Ca4Zr3PbO12 (Im-3m)

This crystal was derived from Ba4Zr3PbO12 (Im-3m) by replacing Ba by Ca.

How was it computed?
Our DFT code relaxed the cell in r2SCAN, with our DFT code's soft PAW datasets, plane waves to 500 eV, Gaussian smearing of 0.02 eV. That geometry also served for G0W0@HSE06 (VASP). A copy was also relaxed with PBEsol (our DFT code).

Computing times, on virtual CPUs of a shared AMD EPYC server
Method | k-points | One run
r2SCAN (our DFT code) | 3×3×3 | 38 s on 1 CPU
PBEsol (our DFT code) | 3×3×3 | 31 s on 1 CPU
r2SCAN+rVV10 (our DFT code) | 3×3×3 | 20 s on 1 CPU
r2SCANh (our DFT code) | 2×2×2 | 85 s on 1 CPU
HSE06 (VASP) | 2×2×2 | not given
G0W0@HSE06 (VASP) | 2×2×2 | not given
evGW0@PBEsol (VASP) | 2×2×2 | not given
One run is the wall time to compute the 20-atom cell from scratch, at fixed geometry with those k-points, plus any analysis of its bands, orbitals and charges, which differs between methods. Semilocal runs correct the energies, forces and stresses of r2SCANh (our DFT code) and HSE06 (VASP) for a coarse k-mesh, and a single run's time leaves them out.

A machine-learned potential finds that this structure, once disturbed, distorts and gains at least 171 meV per atom. The G0W0@HSE06 gap is rough, as its basis and k-mesh aren't fully converged. Spin-orbit coupling is left out of the properties listed below, though the crystal holds Pb.

What does the calculation predict?
Band gap (eV): r2SCAN gives 3.44, G0W0@HSE06 gives 4.80, PBEsol gives 2.83
Formation energy (eV/atom): r2SCAN gives −2.969, PBEsol gives −2.774
Volume per atom (Å³): r2SCAN gives 14.08, PBEsol gives 13.97
Bulk modulus (GPa): PBEsol gives 158
Harmonic-mean electron mass (m_e): r2SCAN gives 0.367, PBEsol gives 0.354

In r2SCAN the gap is indirect; the valence edge is mainly O p. The self-consistent evGW0@PBEsol in the program VASP gives a band gap of 4.25 eV.

What is known of its stability?
At 0 K, r2SCAN finds it unstable, with imaginary vibration at the zone centre (down to 237i cm⁻¹).

Where are the atoms?
data_Ca4Zr3PbO12
_symmetry_space_group_name_H-M 'Im-3m'
_symmetry_Int_Tables_number 229
_cell_length_a 8.258
_cell_length_b 8.258
_cell_length_c 8.258
_cell_angle_alpha 90
_cell_angle_beta 90
_cell_angle_gamma 90
loop_
_atom_site_label
_atom_site_fract_x
_atom_site_fract_y
_atom_site_fract_z
O1 0 0.25 0.5
O2 0 0 0.2535
Zr1 0 0 0.5
Ca1 0.25 0.25 0.25
Pb1 0 0 0